Relaxed structures: Al2NP

A uniaxial stress strained Al2NP along [010]. Positive strain is tensile. Indices refer to the conventional cell of the ordered crystal (Pmc21). The atoms and the rest of the lattice relaxed, so that the only stress is the imposed one.

Al2NP (Pmc21), -1.5% uniaxial strain along [010], relaxed in r2SCAN (VASP):
{"group": "Pmc2_1", "cell": {"a": 3.483, "b": 5.95, "c": 5.636}, "sites": [["Al", "2a", 0, 0.3727, 0.4584], ["Al", "2b", 0.5, 0.2093, 0.0388], ["N", "2a", 0, 0.3463, 0.1207], ["P", "2b", 0.5, 0.1755, 0.6221]]}

Al2NP (Pmc21), -1.5% uniaxial strain along [010], relaxed in PBEsol (Quantum ESPRESSO):
{"group": "Pmc2_1", "cell": {"a": 3.49, "b": 5.947, "c": 5.638}, "sites": [["Al", "2a", 0, 0.3738, 0.4574], ["Al", "2b", 0.5, 0.2096, 0.0402], ["N", "2a", 0, 0.3449, 0.1201], ["P", "2b", 0.5, 0.1764, 0.6223]]}

Al2NP (Pmc21), -1.5% uniaxial strain along [010], relaxed in WC (SIESTA):
{"group": "Pmc2_1", "cell": {"a": 3.504, "b": 5.975, "c": 5.666}, "sites": [["Al", "2a", 0, 0.3734, 0.4584], ["Al", "2b", 0.5, 0.2087, 0.0388], ["N", "2a", 0, 0.3448, 0.1205], ["P", "2b", 0.5, 0.1763, 0.6223]]}

Al2NP (Pmc21), -3% uniaxial strain along [010], relaxed in r2SCAN (VASP):
{"group": "Pmc2_1", "cell": {"a": 3.501, "b": 5.859, "c": 5.653}, "sites": [["Al", "2a", 0, 0.3733, 0.4566], ["Al", "2b", 0.5, 0.2088, 0.0393], ["N", "2a", 0, 0.3434, 0.1208], ["P", "2b", 0.5, 0.1791, 0.6232]]}

Al2NP (Pmc21), -3% uniaxial strain along [010], relaxed in PBEsol (Quantum ESPRESSO):
{"group": "Pmc2_1", "cell": {"a": 3.51, "b": 5.857, "c": 5.655}, "sites": [["Al", "2a", 0, 0.3747, 0.4554], ["Al", "2b", 0.5, 0.2088, 0.0409], ["N", "2a", 0, 0.3416, 0.1201], ["P", "2b", 0.5, 0.1806, 0.6235]]}

Al2NP (Pmc21), -3% uniaxial strain along [010], relaxed in WC (SIESTA):
{"group": "Pmc2_1", "cell": {"a": 3.523, "b": 5.884, "c": 5.683}, "sites": [["Al", "2a", 0, 0.3743, 0.4563], ["Al", "2b", 0.5, 0.2078, 0.0395], ["N", "2a", 0, 0.3415, 0.1205], ["P", "2b", 0.5, 0.1805, 0.6237]]}

Al2NP (Pmc21), -4.5% uniaxial strain along [010], relaxed in r2SCAN (VASP):
{"group": "Pmc2_1", "cell": {"a": 3.521, "b": 5.769, "c": 5.667}, "sites": [["Al", "2a", 0, 0.374, 0.4548], ["Al", "2b", 0.5, 0.2083, 0.04], ["N", "2a", 0, 0.3403, 0.1209], ["P", "2b", 0.5, 0.1831, 0.6243]]}

Al2NP (Pmc21), -4.5% uniaxial strain along [010], relaxed in PBEsol (Quantum ESPRESSO):
{"group": "Pmc2_1", "cell": {"a": 3.531, "b": 5.766, "c": 5.669}, "sites": [["Al", "2a", 0, 0.3758, 0.4534], ["Al", "2b", 0.5, 0.208, 0.0417], ["N", "2a", 0, 0.338, 0.1201], ["P", "2b", 0.5, 0.1852, 0.6247]]}

Al2NP (Pmc21), -4.5% uniaxial strain along [010], relaxed in WC (SIESTA):
{"group": "Pmc2_1", "cell": {"a": 3.545, "b": 5.793, "c": 5.697}, "sites": [["Al", "2a", 0, 0.3752, 0.4543], ["Al", "2b", 0.5, 0.207, 0.0403], ["N", "2a", 0, 0.3378, 0.1205], ["P", "2b", 0.5, 0.1851, 0.6249]]}

Al2NP (Pmc21), -4.5% uniaxial strain along [010], other dimensions held, relaxed in r2SCAN (VASP):
{"group": "Pmc2_1", "cell": {"a": 3.467, "b": 5.769, "c": 5.618}, "sites": [["Al", "2a", 0, 0.3742, 0.4549], ["Al", "2b", 0.5, 0.2081, 0.0401], ["N", "2a", 0, 0.3411, 0.1204], ["P", "2b", 0.5, 0.181, 0.6246]]}

Al2NP (Pmc21), -4.5% uniaxial strain along [010], other dimensions held, relaxed in PBEsol (Quantum ESPRESSO):
{"group": "Pmc2_1", "cell": {"a": 3.473, "b": 5.766, "c": 5.618}, "sites": [["Al", "2a", 0, 0.3764, 0.4535], ["Al", "2b", 0.5, 0.2072, 0.0418], ["N", "2a", 0, 0.3386, 0.1197], ["P", "2b", 0.5, 0.1833, 0.625]]}

Al2NP (Pmc21), -4.5% uniaxial strain along [010], other dimensions held, relaxed in WC (SIESTA):
{"group": "Pmc2_1", "cell": {"a": 3.487, "b": 5.793, "c": 5.646}, "sites": [["Al", "2a", 0, 0.3758, 0.4544], ["Al", "2b", 0.5, 0.2064, 0.0404], ["N", "2a", 0, 0.3386, 0.1201], ["P", "2b", 0.5, 0.1831, 0.6251]]}
